Relaxed structures: Co3Pd5Ni2

A uniaxial stress strained Co3Pd5Ni2 along [11-20]. Positive strain is tensile. Indices refer to the conventional cell of the ordered crystal (P3m1). The atoms and the rest of the lattice relaxed, so that the only stress is the imposed one.

Co3Pd5Ni2 (P3m1), -1.5% uniaxial strain along [11-20], spin-polarized, relaxed in PBE (VASP):
{"group": "Cm", "cell": {"a": 4.681, "b": 2.646, "c": 21.443, "beta": 90.01}, "sites": [["Co", "2a", 0.0023, 0, 0.2584], ["Co", "2a", 0.3311, 0, 0.5473], ["Co", "2a", 0.3312, 0, 0.7482], ["Ni", "2a", 0.002, 0, 0.4591], ["Ni", "2a", 0.0021, 0, 0.836], ["Pd", "2a", 0.0009, 0, 0.6477], ["Pd", "2a", 0.0033, 0, 0.0486], ["Pd", "2a", 0.3306, 0, 0.9365], ["Pd", "2a", 0.3315, 0, 0.3577], ["Pd", "2a", 0.3316, 0, 0.1606]]}

Co3Pd5Ni2 (P3m1), +1.5% uniaxial strain along [11-20], spin-polarized, relaxed in PBE (VASP):
{"group": "Cm", "cell": {"a": 4.624, "b": 2.727, "c": 21.293, "beta": 90.02}, "sites": [["Co", "2a", 0.0022, 0, 0.2583], ["Co", "2a", 0.1643, 0.5, 0.5473], ["Co", "2a", 0.1646, 0.5, 0.7483], ["Ni", "2a", 0.002, 0, 0.4591], ["Ni", "2a", 0.0024, 0, 0.836], ["Pd", "2a", 0.001, 0, 0.6478], ["Pd", "2a", 0.0039, 0, 0.0485], ["Pd", "2a", 0.1636, 0.5, 0.9364], ["Pd", "2a", 0.1646, 0.5, 0.1605], ["Pd", "2a", 0.1647, 0.5, 0.3576]]}

Co3Pd5Ni2 (P3m1), +3% uniaxial strain along [11-20], spin-polarized, relaxed in PBE (VASP):
{"group": "Cm", "cell": {"a": 4.593, "b": 2.767, "c": 21.214, "beta": 90.05}, "sites": [["Co", "2a", 0.0047, 0, 0.2582], ["Co", "2a", 0.1615, 0.5, 0.5472], ["Co", "2a", 0.1621, 0.5, 0.7484], ["Ni", "2a", 0.0041, 0, 0.4592], ["Ni", "2a", 0.005, 0, 0.8361], ["Pd", "2a", 0.0017, 0, 0.6478], ["Pd", "2a", 0.0082, 0, 0.0485], ["Pd", "2a", 0.1605, 0.5, 0.9364], ["Pd", "2a", 0.1627, 0.5, 0.1605], ["Pd", "2a", 0.1628, 0.5, 0.3576]]}

Co3Pd5Ni2 (P3m1), +3% uniaxial strain along [11-20], other dimensions held, spin-polarized, relaxed in PBE (VASP):
{"group": "Cm", "cell": {"a": 4.653, "b": 2.767, "c": 21.369, "beta": 90.0}, "sites": [["Co", "2a", 0.0032, 0, 0.7417], ["Co", "2a", 0.1633, 0.5, 0.4528], ["Co", "2a", 0.1636, 0.5, 0.2516], ["Ni", "2a", 0.0029, 0, 0.5407], ["Ni", "2a", 0.0032, 0, 0.164], ["Pd", "2a", 0.0011, 0, 0.3522], ["Pd", "2a", 0.0054, 0, 0.9515], ["Pd", "2a", 0.1624, 0.5, 0.0637], ["Pd", "2a", 0.1641, 0.5, 0.8393], ["Pd", "2a", 0.1642, 0.5, 0.6425]]}
